Hexagonal W2CV from first principles

This crystal was built from W2CSi (P-6m2; itself made from WC by substitution) by replacing Si by V.

Method
Our DFT code relaxed the cell in PBEsol, with our DFT code's soft PAW datasets, plane waves to 420 eV, Gaussian smearing of 0.1 eV. A copy was also relaxed with rVV10 (VASP).

Computing times, on virtual CPUs of a shared Intel Xeon (Granite Rapids) server
Method | k-points | One run
PBEsol (our DFT code) | 14×14×6 | 27 s on 1 CPU
rVV10 (VASP) | 14×14×6 | not given
r2SCAN (our DFT code) | 14×14×6 | 19 s on 1 CPU
One run is the wall time to compute the 4-atom cell from scratch, at fixed geometry with those k-points, plus any analysis of its bands, orbitals and charges, which differs between methods.

The cell's proportions changed by 22% as it relaxed. A machine-learned potential finds that this structure, once disturbed, distorts and gains at least 150 meV per atom. PBEsol: This metal's phonons change too much with the k-mesh or smearing to give. The formation energy's elemental references include diamond-cubic C. The plasma energy is the unscreened one, from the bands' slopes on the Fermi surface, which was sampled on a fine grid of its own, and not on the k-mesh. It is not the plasmon's energy, which is shifted by transitions between bands. Among metals that have been measured, Drude fits to optical data mostly come within 10% of such values for simple and noble metals. They are up to about 40% lower for transition metals and their compounds, and lower still for strongly correlated ones. The mean over directions is a root mean square, and can be far from the value in any one direction: here the values in the basal plane and along c differ by a factor of up to 3.0. Spin-orbit coupling can matter with W: in tests on metals with 5d elements, it lowered the plasma energy by 5% typically and 17% at most. The product ρλ of resistivity and mean free path follows from the Fermi surface alone, which was sampled on a fine grid of its own, and not on the k-mesh. It assumes one mean free path λ for all electrons, and gives neither ρ nor λ by itself. The smaller it is, the less resistivity a thin film's or wire's surfaces add. As a guide to real films it is rough: among metals that have been measured, fits to resistivity against thickness match it for some, and are larger for most, at times tenfold. The mean over directions is a harmonic one, and can be far from the value in any one direction: here the values in the basal plane and along c differ by a factor of up to 7.9. Spin-orbit coupling can matter with W: in tests on W and Pt, it raised ρλ by 10 to 25%.

Structure
The crystal is hexagonal (P-6m2). Its primitive cell in POSCAR format:
W2CV
1.0
2.8109 0 0
-1.4054 2.4343 0
0 0 7.5116
C V W
1 1 2
Direct
0.6667 0.3333 0
0.6667 0.3333 0.5
0 0 0.8103
0 0 0.1897

Properties
Method | Formation energy (eV/atom) | Volume per atom (Å³) | Drude plasma energy (mean over directions), in eV | Resistivity times mean free path, ρλ (mean over directions), in 10⁻¹⁶ Ω m²
PBEsol | 0.181 | 12.85 | 4.43 | 9.02
rVV10 | 0.234 | 13.48 | n/a | n/a

It has no band gap in PBEsol, and the states at the Fermi level are mainly V d and W d. The machine-learned potential SevenNet-0 has no result, as it relaxes the crystal to another structure.

Stability
At 0 K, PBEsol finds it unstable, with imaginary vibration at the zone centre (down to 70i cm⁻¹). In PBEsol it is unstable against its elements.